Computed properties of Hf2ZrTi2N5 (C2/m)

The starting structure is that of HfN (Fm-3m), with 2/5 of the Hf replaced by Ti and 1/5 of the Hf replaced by Zr in one ordered arrangement.

How was it computed?
r2SCAN: meta-GGA DFT (our DFT code), gave the structure
PET-OMAD-S: machine-learned potential, relaxed for itself

Computing times, on virtual CPUs of a shared Intel Xeon (Granite Rapids) server
Method | k-points | One run
r2SCAN (our DFT code) | 9×9×7 | 3.7 min on 2 CPUs
r2SCAN (VASP) | 9×9×7 | not given
r2SCAN+SOC (our DFT code) | 9×9×7 | 9.5 min on 4 CPUs
PET-OMAD-S | n/a | under 1 s on 1 CPU
One run is the wall time to compute the 10-atom cell from scratch, at fixed geometry with those k-points, plus any analysis of its bands, orbitals and charges, which differs between methods.

The density of states is a broadened average over interpolated bands, and can be 20% or more from the value at the Fermi level itself.

Where are the atoms?
data_Hf2ZrTi2N5
_symmetry_space_group_name_H-M 'C2/m'
_symmetry_Int_Tables_number 12
_cell_length_a 9.904
_cell_length_b 4.448
_cell_length_c 7.004
_cell_angle_alpha 90
_cell_angle_beta 134.76
_cell_angle_gamma 90
loop_
_atom_site_label
_atom_site_fract_x
_atom_site_fract_y
_atom_site_fract_z
N1 0.1012 0 0.7946
N2 0 0.5 0
N3 0.3026 0 0.4068
Ti1 0.1936 0 0.5905
Zr1 0 0 0
Hf1 0.4036 0 0.2032

What does the calculation predict?
Property | r2SCAN | PET-OMAD-S
Formation energy (eV/atom) | −1.892 | −1.925
Volume per atom (Å³) | 10.95 | 10.69
Bulk modulus (GPa) | n/a | 256
Density of states within 0.4 eV of E_F (states/eV per atom) | 0.38 | n/a

It has no band gap in r2SCAN.

What is known of its stability?
At 0 K, PET-OMAD-S finds no imaginary vibration in a supercell of 80 atoms.